Computed properties of Sn4STe3 (R3m)

This crystal was derived from Ge4STe3 (R3m; itself made from GeTe by substitution) by replacing Ge by Sn.

How was it computed?
GPAW relaxed the cell in PBEsol, with GPAW's PBE PAW data sets, plane waves to 550 eV, Gaussian smearing of 0.02 eV. A copy was also relaxed with the machine-learned potential MACE-MPA-0 and r2SCAN (VASP).

Computing times, on virtual CPUs of a shared AMD EPYC server
Method | k-points | One run
PBEsol (GPAW) | 4×4×4 | 72 s on 2 CPUs
r2SCAN (VASP) | 4×4×4 | not given
MACE-MPA-0 | n/a | under 1 s on 1 CPU
One run is the wall time to compute the 8-atom cell from scratch, at fixed geometry with those k-points, plus any analysis of its bands, orbitals and charges, which differs between methods.

The formation energy's elemental references include the S8 molecule.

Where are the atoms?
{"space_group": "R3m (No. 160, hexagonal axes)", "abc_angstrom": [8.711, 8.711, 10.976], "angles": [90, 90, 120], "sites": [["S", "3a", 0, 0, 0.4622], ["Sn", "3a", 0, 0, 0.9921], ["Sn", "9b", 0.0305, 0.5152, 0.0006], ["Te", "9b", 0.3343, 0.1671, 0.1532]]}

What is known of its stability?
The polar vibrations of monochalcogenides of Ge, Sn or Pb are sensitive to the pseudopotential, the basis and, with a narrow gap or none, the k-mesh. Under one functional, two programs can differ on them by tens of cm⁻¹, and even on whether the cell is stable, so a difference between methods needn't come from the functional. At 0 K, PBEsol finds no imaginary vibration at the zone centre.

What does the calculation predict?
Property | PBEsol | MACE-MPA-0 | r2SCAN
Formation energy (eV/atom) | −0.295 | −0.328 | −0.281
Volume per atom (Å³) | 30.06 | 32.29 | 32.03
Bulk modulus (GPa) | 39 | 28 | 18
Shear modulus (GPa) | 22 | 14 | 12
Debye temperature from elasticity (K) | 200 | 164 | 148
Highest TO phonon at Γ (cm⁻¹) | 184 | 181 | 207

It has no band gap in PBEsol.